Relaxed structures from a DFT study of Mg on Nb's site in LiNbO3 (R3c)

They can include metastable forms and reference structures, such as a clean host or a free molecule. Learned potentials proposed many of the starting structures, and made any amorphous part.

A periodic cell (Li16MgNb15O48, charge -3), relaxed in r2SCAN:
80
Lattice="-5.1376 -8.8986 0 -10.2753 0 0 -5.1376 -2.9662 -9.2559" pbc="T T T"
Li -5.14 -2.966 -9.088
Nb -17.995 -10.374 -8.541
Nb -12.845 -10.392 -8.543
Nb -15.399 -5.926 -8.54
Nb -10.273 -5.93 -8.528
O -14.541 -10.556 -7.675
O -9.354 -10.536 -7.688
O -17.281 -8.825 -7.674
O -12.164 -8.822 -7.682
O -14.42 -7.319 -7.67
O -9.314 -7.314 -7.651
O -11.956 -6.08 -7.656
O -6.83 -6.125 -7.689
O -14.727 -4.428 -7.691
O -9.561 -4.406 -7.652
O -11.834 -2.849 -7.68
O -6.744 -2.827 -7.692
Li -15.414 -8.903 -6.959
Li -10.303 -9.017 -6.891
Li -12.927 -4.376 -6.892
Li -7.584 -4.423 -6.901
Mg -5.135 -2.97 -6.314
Nb -12.836 -7.409 -6.23
Nb -7.717 -7.411 -6.23
Nb -10.278 -2.975 -6.229
O -16.108 -10.323 -5.351
O -13.834 -8.788 -5.351
O -11.175 -7.553 -5.355
O -8.424 -5.897 -5.365
O -11.229 -4.35 -5.362
O -10.952 -10.226 -5.329
O -8.655 -8.786 -5.339
O -16.303 -7.585 -5.344
O -13.558 -5.909 -5.342
O -6.22 -4.371 -5.333
O -13.653 -3.199 -5.331
O -8.619 -3.099 -5.333
Li -12.788 -10.385 -4.664
Li -5.162 -5.877 -4.659
Li -12.88 -1.528 -4.658
Li -10.273 -5.934 -4.545
Nb -10.33 -9.021 -3.989
Nb -7.573 -4.43 -3.994
Nb -12.923 -4.337 -3.997
Nb -15.413 -8.896 -3.92
O -9.615 -7.373 -3.084
O -11.855 -5.777 -3.081
O -9.353 -4.647 -3.088
O -11.983 -9.062 -3.006
O -6.811 -9.06 -3.029
O -14.713 -7.374 -3.026
O -6.71 -5.838 -3.005
O -4.269 -4.628 -3.019
O -12.136 -2.892 -3.006
O -7.005 -2.888 -3.012
O -9.306 -1.367 -3.024
O -4.14 -1.389 -3.014
Li -12.791 -7.353 -2.305
Li -7.786 -7.397 -2.308
Li -10.248 -3.048 -2.309
Li -5.136 -2.969 -2.293
Nb -10.279 -5.935 -1.737
Nb -5.151 -5.939 -1.603
Nb -7.709 -1.47 -1.603
Nb -2.56 -1.484 -1.601
O -11.296 -7.273 -0.769
O -8.606 -6.151 -0.766
O -10.92 -4.378 -0.769
O -13.55 -8.852 -0.705
O -8.412 -8.853 -0.73
O -6.111 -7.31 -0.714
O -13.739 -6.091 -0.731
O -5.83 -4.393 -0.711
O -8.683 -2.856 -0.733
O -3.558 -2.853 -0.711
O -6.033 -1.653 -0.704
O -11.172 -1.638 -0.706
Li -10.302 -8.835 -0.009
Li -12.777 -4.46 -0.014
Li -7.747 -4.5 -0.014

A periodic cell (Li16MgNb15O48, charge -1), relaxed in r2SCAN:
80
Lattice="-5.1376 -8.8986 0 -10.2753 0 0 -5.1376 -2.9662 -9.2559" pbc="T T T"
Li -17.939 -7.436 -9.249
Li -12.824 -7.424 -9.236
Nb -18.02 -10.355 -8.593
Nb -10.25 -5.934 -8.554
Nb -12.823 -10.407 -8.503
Nb -15.383 -5.93 -8.547
O -9.391 -10.577 -7.782
O -11.846 -2.835 -7.752
O -14.553 -10.528 -7.663
O -17.307 -8.824 -7.687
O -14.402 -7.337 -7.668
O -9.289 -7.316 -7.673
O -11.93 -6.149 -7.66
O -6.8 -6.103 -7.675
O -14.609 -4.473 -7.709
O -6.792 -2.875 -7.652
O -12.123 -8.869 -7.613
O -9.621 -4.406 -7.631
Li -12.773 -4.476 -7.077
Li -10.2 -8.962 -7.01
Li -15.435 -8.883 -6.96
Li -7.704 -4.454 -6.91
Mg -5.195 -3.169 -6.516
Nb -7.7 -7.393 -6.251
Nb -10.328 -2.897 -6.28
Nb -12.855 -7.416 -6.23
O -16.123 -10.264 -5.369
O -8.495 -5.907 -5.391
O -13.544 -5.847 -5.373
O -6.272 -4.445 -5.367
O -11.512 -4.178 -5.431
O -13.834 -8.787 -5.341
O -8.656 -8.742 -5.326
O -11.184 -7.713 -5.343
O -16.303 -7.568 -5.343
O -8.716 -3.147 -5.33
O -3.808 -2.67 -5.162
O -5.125 -1.883 -5.036
Li -5.151 -5.884 -4.665
Li -7.653 -10.287 -4.561
Li -10.291 -5.886 -4.589
Li -7.902 -1.539 -4.481
Nb -7.599 -4.492 -4.038
Nb -15.417 -8.86 -3.912
Nb -10.202 -8.934 -3.906
Nb -12.885 -4.427 -3.905
O -11.941 -9.189 -3.153
O -11.918 -5.776 -3.077
O -9.434 -4.714 -3.114
O -4.313 -4.606 -3.071
O -7.08 -2.931 -3.056
O -9.308 -1.364 -3.055
O -6.796 -9.071 -3.009
O -9.572 -7.398 -3.015
O -14.706 -7.345 -3.036
O -6.744 -5.86 -3.001
O -12.174 -2.899 -3.016
O -4.102 -1.279 -2.834
Li -10.251 -3.025 -2.369
Li -5.156 -2.927 -2.435
Li -12.791 -7.44 -2.295
Li -7.713 -7.426 -2.257
Nb -10.207 -5.877 -1.638
Nb -5.165 -5.921 -1.617
Nb -7.704 -1.52 -1.624
Nb -2.538 -1.478 -1.537
O -13.509 -8.84 -0.804
O -11.289 -7.264 -0.83
O -13.745 -6.074 -0.76
O -10.956 -4.373 -0.751
O -8.673 -2.893 -0.751
O -8.378 -8.827 -0.684
O -6.13 -7.285 -0.7
O -8.589 -6.095 -0.698
O -5.826 -4.381 -0.729
O -3.51 -2.858 -0.663
O -6.032 -1.67 -0.729
O -11.108 -1.634 -0.701
Li -10.323 -8.835 -0.062
Li -15.354 -8.875 0

A periodic cell (Li16MgNb15O48, charge +1), relaxed in r2SCAN:
80
Lattice="-5.1376 -8.8986 0 -10.2753 0 0 -5.1376 -2.9662 -9.2559" pbc="T T T"
Li -12.807 -7.428 -9.205
Li -7.712 -7.411 -9.204
Nb -17.739 -10.326 -8.676
Nb -10.262 -5.95 -8.558
Nb -15.399 -5.937 -8.55
Nb -12.873 -10.431 -8.495
O -14.664 -4.422 -7.753
O -14.582 -10.568 -7.657
O -9.253 -7.28 -7.653
O -11.943 -6.177 -7.674
O -6.805 -6.062 -7.666
O -9.682 -4.379 -7.652
O -6.886 -2.965 -7.711
O -12.176 -8.888 -7.592
O -17.252 -8.817 -7.644
O -14.419 -7.311 -7.642
O -11.952 -2.844 -7.595
O -9.33 -10.435 -7.54
Li -12.824 -4.53 -7.092
Li -15.397 -8.895 -6.898
Li -10.319 -8.794 -6.947
Li -7.851 -4.503 -6.945
Mg -5.438 -3.326 -6.529
Nb -12.861 -7.424 -6.232
Nb -7.658 -7.358 -6.225
Nb -10.317 -2.949 -6.204
O -4.014 -1.97 -6.127
O -10.447 -10.449 -5.51
O -13.516 -5.796 -5.371
O -8.441 -5.845 -5.379
O -16.113 -10.293 -5.336
O -13.831 -8.776 -5.323
O -11.178 -7.65 -5.341
O -16.265 -7.562 -5.326
O -11.392 -4.288 -5.331
O -8.664 -3.152 -5.319
O -8.624 -8.625 -5.236
O -6.172 -4.482 -5.239
Li -10.223 -5.925 -4.681
Li -15.37 -5.924 -4.582
Li -7.642 -10.212 -4.549
Li -7.89 -1.524 -4.472
Nb -7.562 -4.489 -3.994
Nb -15.413 -8.865 -3.903
Nb -10.211 -8.87 -3.891
Nb -12.783 -4.623 -3.82
O -11.931 -9.17 -3.128
O -9.436 -4.685 -3.062
O -4.24 -4.64 -3.054
O -12.227 -2.938 -3.127
O -6.807 -9.086 -3.033
O -9.567 -7.385 -2.974
O -14.703 -7.347 -3.005
O -7.047 -2.911 -3.048
O -4.12 -1.39 -3.049
O -9.289 -1.347 -3.027
O -11.882 -5.956 -2.94
O -6.746 -5.858 -2.932
Li -5.141 -2.986 -2.358
Li -10.286 -2.943 -2.381
Li -12.848 -7.557 -2.313
Li -7.69 -7.464 -2.247
Nb -5.169 -5.968 -1.567
Nb -10.129 -5.817 -1.639
Nb -7.701 -1.529 -1.596
Nb -2.578 -1.511 -1.608
O -8.386 -8.85 -0.756
O -11.148 -1.717 -0.792
O -13.482 -8.842 -0.735
O -11.18 -7.318 -0.707
O -8.546 -6.103 -0.686
O -10.991 -4.422 -0.71
O -5.813 -4.405 -0.712
O -8.68 -2.902 -0.744
O -3.552 -2.863 -0.707
O -6.019 -1.678 -0.728
O -6.098 -7.331 -0.649
O -13.767 -6.147 -0.628
Li -10.238 -0.084 -0.093
Li -5.074 -0.06 -0.011

A periodic cell (Li16MgNb15O48, charge +1, atomic moments summing to 1.7 μB), relaxed in r2SCAN:
80
Lattice="-5.1376 -8.8986 0 -10.2753 0 0 -5.1376 -2.9662 -9.2559" pbc="T T T"
Li -12.802 -7.399 -9.247
Li -7.721 -7.422 -9.241
Nb -15.381 -5.951 -8.566
Nb -10.261 -5.907 -8.564
Nb -18.056 -10.382 -8.542
Nb -12.856 -10.393 -8.52
O -14.554 -4.498 -7.778
O -9.426 -10.579 -7.699
O -14.569 -10.54 -7.66
O -17.327 -8.836 -7.659
O -14.405 -7.338 -7.676
O -9.259 -7.271 -7.682
O -11.929 -6.178 -7.677
O -6.841 -2.904 -7.724
O -11.892 -2.838 -7.681
O -12.124 -8.892 -7.589
O -6.771 -6.088 -7.621
O -9.644 -4.385 -7.636
Li -10.215 -8.854 -7.082
Li -12.753 -4.525 -7.056
Li -15.442 -8.889 -6.952
Li -7.779 -4.44 -6.921
Mg -5.234 -3.225 -6.75
Nb -7.697 -7.411 -6.262
Nb -10.327 -2.89 -6.252
Nb -12.861 -7.426 -6.244
O -8.764 -8.782 -5.365
O -8.405 -5.869 -5.377
O -13.518 -5.84 -5.376
O -6.209 -4.385 -5.409
O -11.437 -4.237 -5.384
O -16.14 -10.275 -5.349
O -13.854 -8.78 -5.346
O -11.186 -7.679 -5.332
O -16.327 -7.574 -5.332
O -8.695 -3.138 -5.327
O -3.781 -2.739 -5.216
O -5.018 -2.358 -4.94
Li -10.268 -5.841 -4.666
Li -5.13 -5.875 -4.628
Li -7.639 -10.235 -4.497
Li -7.918 -1.501 -4.498
Nb -15.415 -8.849 -3.909
Nb -10.175 -8.773 -3.859
Nb -12.8 -4.538 -3.871
Nb -7.722 -4.474 -3.928
O -11.909 -9.169 -3.159
O -9.437 -4.653 -3.081
O -4.269 -4.615 -3.1
O -12.222 -2.912 -3.06
O -7.018 -2.911 -3.104
O -9.292 -1.346 -3.053
O -6.802 -9.065 -3.017
O -14.71 -7.336 -3.03
O -9.529 -7.305 -2.985
O -11.857 -5.867 -3.019
O -6.74 -5.814 -3.024
O -4.118 -1.258 -2.934
Li -10.281 -2.954 -2.352
Li -12.824 -7.465 -2.264
Li -5.126 -2.946 -2.339
Li -7.654 -7.404 -2.225
Nb -5.146 -5.904 -1.616
Nb -7.696 -1.503 -1.631
Nb -2.562 -1.464 -1.564
Nb -10.249 -5.898 -1.537
O -13.496 -8.828 -0.793
O -5.813 -4.364 -0.75
O -8.675 -2.888 -0.798
O -8.399 -8.811 -0.727
O -11.262 -7.279 -0.744
O -6.143 -7.26 -0.726
O -13.749 -6.094 -0.726
O -8.588 -6.061 -0.683
O -11.002 -4.369 -0.738
O -3.546 -2.842 -0.703
O -11.139 -1.659 -0.733
O -6.032 -1.655 -0.73
Li -15.394 -8.871 -0.181
Li -10.311 -8.865 -0.003

A periodic cell (Li16MgNb15O48, charge +3), relaxed in r2SCAN:
80
Lattice="-5.1376 -8.8986 0 -10.2753 0 0 -5.1376 -2.9662 -9.2559" pbc="T T T"
Li -12.82 -7.394 -9.199
Li -7.791 -7.363 -9.233
Nb -17.733 -10.278 -8.863
Nb -10.313 -5.913 -8.566
Nb -12.88 -10.401 -8.476
Nb -15.427 -5.957 -8.546
O -14.642 -4.464 -7.764
O -14.608 -10.563 -7.656
O -9.275 -7.249 -7.687
O -11.961 -6.196 -7.658
O -17.36 -8.871 -7.647
O -12.152 -8.897 -7.553
O -14.442 -7.329 -7.638
O -6.832 -6.099 -7.615
O -9.704 -4.359 -7.648
O -6.844 -2.881 -7.639
O -11.994 -2.846 -7.625
O -9.338 -10.64 -7.282
Li -12.813 -4.569 -7.05
Li -15.47 -8.9 -6.91
Li -10.308 -8.667 -6.923
Li -7.842 -4.459 -6.946
Mg -5.375 -3.388 -6.563
O -18.677 -10.886 -6.321
Nb -7.73 -7.366 -6.251
Nb -12.922 -7.43 -6.222
Nb -10.322 -2.916 -6.213
O -8.852 -8.771 -5.372
O -13.539 -5.829 -5.358
O -11.428 -4.264 -5.364
O -3.755 -2.855 -5.424
O -16.152 -10.299 -5.319
O -13.886 -8.778 -5.313
O -11.211 -7.684 -5.312
O -16.366 -7.6 -5.332
O -8.482 -5.908 -5.319
O -6.232 -4.459 -5.277
O -8.686 -3.147 -5.306
Li -10.32 -5.841 -4.727
Li -5.126 -5.927 -4.603
Li -7.957 -1.488 -4.45
Li -7.668 -10.231 -4.406
Nb -7.585 -4.441 -3.999
Nb -15.466 -8.85 -3.897
Nb -10.226 -8.723 -3.815
Nb -12.806 -4.55 -3.836
O -11.949 -9.131 -3.115
O -9.452 -4.599 -3.057
O -4.265 -4.623 -3.07
O -12.225 -2.903 -3.07
O -7.059 -2.868 -3.054
O -4.188 -1.365 -3.12
O -6.861 -9.067 -3.013
O -14.768 -7.322 -3.026
O -11.866 -5.879 -2.969
O -9.322 -1.308 -3.005
O -9.518 -7.307 -2.922
O -6.78 -5.824 -2.931
Li -12.899 -7.5 -2.492
Li -5.144 -2.958 -2.367
Li -10.319 -2.877 -2.385
Li -7.673 -7.442 -2.186
Nb -10.109 -5.715 -1.655
Nb -5.227 -5.921 -1.6
Nb -7.732 -1.508 -1.596
Nb -2.601 -1.494 -1.593
O -11.152 -7.32 -0.75
O -8.725 -2.886 -0.755
O -13.535 -8.814 -0.728
O -8.383 -8.825 -0.732
O -13.78 -6.119 -0.657
O -8.571 -6.056 -0.655
O -11.048 -4.414 -0.675
O -5.848 -4.372 -0.726
O -3.623 -2.83 -0.736
O -11.209 -1.709 -0.733
O -6.069 -1.633 -0.7
O -6.112 -7.289 -0.632
Li -10.298 -0.076 -0.18
Li -5.033 -0.061 -0.011

A periodic cell (Li16MgNb15O48, charge +3, atomic moments summing to 1.7 μB), relaxed in r2SCAN:
80
Lattice="-5.1376 -8.8986 0 -10.2753 0 0 -5.1376 -2.9662 -9.2559" pbc="T T T"
Li -12.814 -7.384 -9.204
Li -7.81 -7.392 -9.235
Li -10.225 -3.024 -9.24
Nb -17.739 -10.335 -8.768
Nb -15.402 -5.943 -8.556
Nb -10.298 -5.912 -8.571
Nb -12.87 -10.391 -8.487
O -14.605 -4.44 -7.811
O -14.428 -7.32 -7.659
O -9.245 -7.242 -7.678
O -11.948 -6.185 -7.669
O -9.677 -4.377 -7.659
O -11.864 -2.852 -7.735
O -14.581 -10.535 -7.646
O -17.342 -8.857 -7.639
O -12.13 -8.89 -7.572
O -6.775 -6.032 -7.566
O -6.857 -2.888 -7.648
O -9.306 -10.649 -7.202
Li -12.772 -4.527 -7.101
Li -7.887 -4.447 -6.972
Li -15.435 -8.882 -6.896
Li -10.275 -8.687 -6.94
Mg -5.376 -3.399 -6.62
Nb -12.902 -7.424 -6.232
Nb -7.707 -7.381 -6.244
Nb -10.327 -2.906 -6.232
O -13.581 -2.102 -6.178
O -13.536 -5.837 -5.369
O -11.446 -4.242 -5.385
O -16.142 -10.294 -5.321
O -13.874 -8.771 -5.325
O -8.81 -8.702 -5.33
O -11.205 -7.667 -5.315
O -16.34 -7.598 -5.328
O -8.411 -5.843 -5.337
O -6.184 -4.557 -5.279
O -8.681 -3.168 -5.336
O -3.923 -2.94 -5.298
Li -10.335 -5.834 -4.769
Li -15.357 -6.005 -4.569
Li -7.948 -1.503 -4.498
Li -7.67 -10.186 -4.412
Nb -15.453 -8.867 -3.898
Nb -12.827 -4.524 -3.862
Nb -7.761 -4.479 -3.878
Nb -10.219 -8.698 -3.808
O -11.948 -9.127 -3.115
O -4.304 -4.636 -3.1
O -12.25 -2.889 -3.083
O -7.014 -2.901 -3.146
O -4.185 -1.318 -3.085
O -6.842 -9.062 -3.007
O -14.77 -7.327 -3.022
O -11.89 -5.852 -2.983
O -9.512 -4.572 -3.046
O -9.301 -1.334 -3.034
O -9.523 -7.266 -2.934
O -6.828 -5.807 -2.918
Li -12.893 -7.474 -2.454
Li -5.137 -2.957 -2.364
Li -10.357 -2.849 -2.36
Li -7.68 -7.443 -2.183
Nb -5.196 -5.927 -1.581
Nb -10.192 -5.762 -1.591
Nb -7.722 -1.489 -1.619
Nb -2.617 -1.478 -1.59
O -11.19 -7.313 -0.765
O -8.711 -2.884 -0.799
O -11.21 -1.71 -0.751
O -13.53 -8.833 -0.722
O -8.405 -8.816 -0.727
O -6.134 -7.292 -0.656
O -8.615 -6.034 -0.654
O -11.073 -4.404 -0.664
O -5.841 -4.384 -0.727
O -3.608 -2.849 -0.743
O -6.055 -1.664 -0.742
O -13.803 -6.143 -0.631
Li -10.3 -0.086 -0.202

A periodic cell (Li16MgNb15O48, charge -2, atomic moments summing to 0.8 μB), relaxed in r2SCAN:
80
Lattice="-5.1376 -8.8986 0 -10.2753 0 0 -5.1376 -2.9662 -9.2559" pbc="T T T"
Li -17.956 -7.417 -9.251
Li -5.129 -2.953 -9.135
Nb -17.991 -10.376 -8.556
Nb -12.845 -10.419 -8.551
Nb -15.4 -5.924 -8.533
Nb -10.272 -5.921 -8.534
O -14.537 -10.571 -7.678
O -9.349 -10.555 -7.694
O -12.145 -8.863 -7.667
O -17.291 -8.829 -7.674
O -14.418 -7.331 -7.666
O -9.295 -7.305 -7.665
O -6.817 -6.122 -7.666
O -14.69 -4.436 -7.702
O -9.561 -4.408 -7.656
O -11.832 -2.852 -7.694
O -6.735 -2.847 -7.701
O -11.942 -6.114 -7.647
Li -10.244 -8.968 -6.961
Li -15.428 -8.921 -6.961
Li -12.883 -4.391 -6.907
Li -7.61 -4.424 -6.902
Mg -5.109 -3.038 -6.394
Nb -12.864 -7.44 -6.25
Nb -7.719 -7.417 -6.234
Nb -10.287 -2.969 -6.237
O -16.12 -10.322 -5.358
O -13.849 -8.805 -5.351
O -8.697 -8.8 -5.357
O -11.17 -7.689 -5.369
O -8.426 -5.909 -5.355
O -11.247 -4.351 -5.382
O -11.018 -10.337 -5.321
O -16.312 -7.589 -5.344
O -13.532 -5.944 -5.337
O -6.216 -4.36 -5.337
O -13.686 -3.218 -5.324
O -8.636 -3.117 -5.326
Li -5.154 -5.887 -4.662
Li -12.891 -1.529 -4.709
Li -10.276 -5.905 -4.554
Li -7.732 -1.499 -4.608
Nb -7.574 -4.43 -3.999
Nb -12.919 -4.344 -4.001
Nb -15.431 -8.892 -3.919
Nb -10.263 -8.868 -3.89
O -9.549 -7.364 -3.059
O -11.824 -5.783 -3.09
O -9.351 -4.65 -3.069
O -4.185 -1.395 -3.052
O -11.947 -9.055 -3.013
O -6.832 -9.064 -3.04
O -14.722 -7.377 -3.031
O -6.71 -5.829 -3.007
O -4.259 -4.64 -3.021
O -12.143 -2.889 -3.013
O -7.008 -2.868 -3.034
O -9.304 -1.357 -3.023
Li -7.729 -7.383 -2.27
Li -12.794 -7.344 -2.314
Li -10.243 -3.017 -2.342
Li -5.144 -2.982 -2.284
Nb -10.29 -5.859 -1.683
Nb -5.148 -5.933 -1.607
Nb -7.715 -1.483 -1.602
Nb -2.547 -1.495 -1.612
O -8.412 -8.851 -0.758
O -11.279 -7.261 -0.78
O -10.969 -4.346 -0.751
O -13.538 -8.848 -0.727
O -6.12 -7.308 -0.725
O -13.739 -6.095 -0.73
O -8.621 -6.127 -0.744
O -5.824 -4.388 -0.72
O -8.693 -2.864 -0.736
O -3.563 -2.845 -0.724
O -6.039 -1.658 -0.704
O -11.179 -1.634 -0.695
Li -10.301 -8.84 -0.019
Li -7.72 -4.497 -0.019

A periodic cell (Li16MgNb15O48, atomic moments summing to 0.8 μB), relaxed in r2SCAN:
80
Lattice="-5.1376 -8.8986 0 -10.2753 0 0 -5.1376 -2.9662 -9.2559" pbc="T T T"
Li -17.967 -7.432 -9.237
Li -12.795 -7.409 -9.233
Nb -18.02 -10.369 -8.582
Nb -15.388 -5.949 -8.556
Nb -10.246 -5.923 -8.554
Nb -12.846 -10.406 -8.508
O -9.394 -10.609 -7.758
O -14.559 -10.538 -7.653
O -17.32 -8.839 -7.668
O -14.398 -7.334 -7.663
O -9.271 -7.307 -7.684
O -11.925 -6.181 -7.67
O -6.793 -6.114 -7.659
O -14.599 -4.49 -7.725
O -6.835 -2.919 -7.703
O -11.865 -2.845 -7.713
O -12.115 -8.901 -7.582
O -9.63 -4.403 -7.625
Li -10.199 -8.916 -7.081
Li -12.761 -4.516 -7.087
Li -15.441 -8.883 -6.953
Li -7.745 -4.478 -6.91
Mg -5.282 -3.236 -6.635
Nb -10.33 -2.893 -6.262
Nb -12.849 -7.431 -6.236
Nb -7.702 -7.404 -6.249
O -16.145 -10.277 -5.354
O -8.471 -5.911 -5.382
O -13.526 -5.843 -5.372
O -6.278 -4.421 -5.371
O -11.496 -4.21 -5.407
O -13.842 -8.788 -5.344
O -8.707 -8.759 -5.33
O -11.179 -7.681 -5.325
O -16.309 -7.577 -5.341
O -8.718 -3.137 -5.317
O -4.035 -2.552 -5.201
O -5.199 -1.872 -5.154
Li -5.151 -5.872 -4.672
Li -10.243 -5.863 -4.598
Li -7.657 -10.266 -4.487
Li -7.9 -1.515 -4.486
Nb -7.602 -4.472 -4.019
Nb -15.411 -8.854 -3.909
Nb -10.189 -8.812 -3.857
Nb -12.798 -4.548 -3.86
O -11.915 -9.158 -3.142
O -9.427 -4.702 -3.083
O -4.272 -4.603 -3.107
O -12.215 -2.913 -3.069
O -7.035 -2.899 -3.075
O -9.293 -1.352 -3.053
O -6.8 -9.074 -3.017
O -14.698 -7.344 -3.037
O -9.516 -7.344 -2.977
O -11.858 -5.879 -3.033
O -6.721 -5.839 -3.008
O -4.125 -1.284 -2.909
Li -10.258 -2.997 -2.388
Li -12.796 -7.475 -2.252
Li -5.131 -2.948 -2.346
Li -7.657 -7.409 -2.235
Nb -10.183 -5.859 -1.581
Nb -5.158 -5.924 -1.619
Nb -7.692 -1.526 -1.63
Nb -2.55 -1.471 -1.561
O -13.487 -8.839 -0.807
O -11.249 -7.253 -0.781
O -13.739 -6.087 -0.752
O -8.673 -2.891 -0.762
O -8.388 -8.822 -0.716
O -6.126 -7.279 -0.707
O -8.558 -6.073 -0.667
O -10.979 -4.364 -0.744
O -5.806 -4.375 -0.744
O -3.528 -2.852 -0.69
O -11.129 -1.652 -0.721
O -6.027 -1.671 -0.719
Li -15.356 -8.878 -0.078
Li -10.323 -8.848 -0.039

A periodic cell (Li16MgNb15O48, charge +2, atomic moments summing to 0.9 μB), relaxed in r2SCAN:
80
Lattice="-5.1376 -8.8986 0 -10.2753 0 0 -5.1376 -2.9662 -9.2559" pbc="T T T"
Li -12.817 -7.389 -9.205
Li -7.787 -7.4 -9.223
Li -10.222 -3.01 -9.242
Nb -17.713 -10.328 -8.808
Nb -10.297 -5.912 -8.556
Nb -12.866 -10.391 -8.484
Nb -15.435 -5.965 -8.548
O -14.647 -4.467 -7.782
O -9.276 -7.272 -7.685
O -11.958 -6.179 -7.661
O -11.853 -2.865 -7.746
O -14.577 -10.537 -7.648
O -17.357 -8.878 -7.642
O -12.134 -8.891 -7.562
O -14.439 -7.329 -7.647
O -6.829 -6.099 -7.613
O -9.649 -4.387 -7.647
O -6.832 -2.88 -7.645
O -9.317 -10.656 -7.237
Li -12.799 -4.523 -7.1
Li -15.464 -8.889 -6.908
Li -10.285 -8.709 -6.923
Li -7.828 -4.462 -6.931
Mg -5.371 -3.398 -6.568
Nb -12.91 -7.422 -6.227
Nb -7.751 -7.382 -6.239
Nb -10.335 -2.907 -6.238
O -13.562 -2.075 -6.222
O -13.549 -5.834 -5.361
O -11.444 -4.251 -5.39
O -16.149 -10.295 -5.325
O -13.885 -8.771 -5.321
O -8.842 -8.738 -5.334
O -11.218 -7.671 -5.309
O -16.367 -7.597 -5.334
O -8.494 -5.902 -5.327
O -6.255 -4.468 -5.286
O -8.694 -3.147 -5.324
O -3.851 -2.942 -5.326
Li -10.331 -5.815 -4.726
Li -5.143 -5.925 -4.602
Li -7.97 -1.494 -4.459
Li -7.686 -10.209 -4.413
Nb -7.594 -4.451 -3.997
Nb -15.468 -8.849 -3.902
Nb -12.824 -4.519 -3.861
Nb -10.223 -8.715 -3.808
O -11.954 -9.118 -3.111
O -9.461 -4.6 -3.062
O -4.273 -4.622 -3.06
O -12.233 -2.887 -3.081
O -7.06 -2.861 -3.075
O -4.189 -1.334 -3.077
O -6.859 -9.059 -3.013
O -14.765 -7.319 -3.035
O -11.873 -5.851 -2.998
O -9.325 -1.309 -3.014
O -9.515 -7.297 -2.921
O -6.779 -5.82 -2.935
Li -12.892 -7.474 -2.453
Li -5.156 -2.952 -2.361
Li -10.325 -2.878 -2.39
Li -7.667 -7.427 -2.181
Nb -10.119 -5.702 -1.658
Nb -5.203 -5.925 -1.583
Nb -7.729 -1.514 -1.607
Nb -2.611 -1.483 -1.588
O -11.172 -7.29 -0.774
O -8.723 -2.887 -0.767
O -13.532 -8.82 -0.731
O -8.4 -8.823 -0.721
O -13.79 -6.138 -0.65
O -8.579 -6.046 -0.659
O -11.054 -4.401 -0.689
O -5.845 -4.379 -0.721
O -3.607 -2.848 -0.733
O -11.209 -1.703 -0.741
O -6.059 -1.658 -0.717
O -6.12 -7.302 -0.648
Li -10.288 -0.083 -0.18

A periodic cell (Li16MgNb15O48, charge +1), relaxed in r2SCAN:
80
Lattice="-5.1376 -8.8986 0 -10.2753 0 0 -5.1376 -2.9662 -9.2559" pbc="T T T"
Li -12.846 -7.463 -9.251
Nb -12.824 -10.452 -8.55
Nb -17.991 -10.383 -8.573
Nb -10.289 -5.964 -8.59
Nb -15.378 -5.93 -8.547
O -9.407 -10.406 -7.83
O -14.544 -10.599 -7.678
O -12.142 -8.912 -7.664
O -17.278 -8.829 -7.687
O -14.404 -7.349 -7.677
O -9.252 -7.263 -7.667
O -11.938 -6.187 -7.677
O -6.779 -6.087 -7.652
O -14.659 -4.458 -7.687
O -9.664 -4.399 -7.694
O -6.794 -2.931 -7.684
O -11.926 -2.851 -7.618
Li -7.826 -4.499 -7.077
Li -15.405 -8.933 -6.988
Li -10.24 -8.824 -7.029
Li -12.825 -4.541 -6.994
Mg -5.067 -2.886 -6.793
Nb -12.883 -7.486 -6.267
Nb -7.643 -7.441 -6.274
Nb -10.287 -2.954 -6.28
O -16.12 -10.352 -5.362
O -13.828 -8.858 -5.365
O -8.683 -8.735 -5.352
O -11.164 -7.744 -5.396
O -16.268 -7.614 -5.36
O -13.506 -5.926 -5.369
O -8.267 -5.803 -5.402
O -11.359 -4.313 -5.392
O -8.583 -3.213 -5.381
O -3.694 -3.034 -5.251
O -5.671 -1.695 -5.237
Li -10.339 -6.005 -4.752
O -5.103 -2.966 -4.744
Li -7.733 -10.346 -4.577
Li -7.684 -1.566 -4.604
Li -15.284 -6.118 -4.492
Nb -15.41 -8.956 -3.927
Nb -10.237 -8.84 -3.893
Nb -12.795 -4.516 -3.909
Nb -7.901 -4.484 -3.866
O -11.927 -9.117 -3.071
O -14.737 -7.41 -3.052
O -9.552 -7.306 -3.058
O -6.69 -5.766 -3.145
O -4.24 -4.708 -3.1
O -7.074 -2.946 -3.097
O -6.803 -9.114 -3.046
O -11.845 -5.879 -3.046
O -9.499 -4.604 -3
O -12.18 -2.954 -3.04
O -9.29 -1.411 -3.041
O -4.111 -1.313 -3.019
Li -5.139 -2.987 -2.51
Li -12.863 -7.47 -2.318
Li -7.668 -7.42 -2.313
Li -10.333 -2.953 -2.238
Nb -5.13 -5.938 -1.631
Nb -7.697 -1.519 -1.629
Nb -2.582 -1.506 -1.601
Nb -10.295 -5.973 -1.537
O -13.509 -8.863 -0.764
O -6.166 -7.31 -0.791
O -13.715 -6.106 -0.799
O -6.027 -1.694 -0.755
O -8.405 -8.862 -0.74
O -11.26 -7.366 -0.729
O -8.607 -6.119 -0.728
O -10.982 -4.427 -0.716
O -5.832 -4.422 -0.747
O -8.687 -2.885 -0.747
O -3.557 -2.878 -0.738
O -11.155 -1.698 -0.747
Li -15.404 -8.91 -0.267
Li -12.837 -4.45 -0.009
Li -5.135 -0.046 -0.012
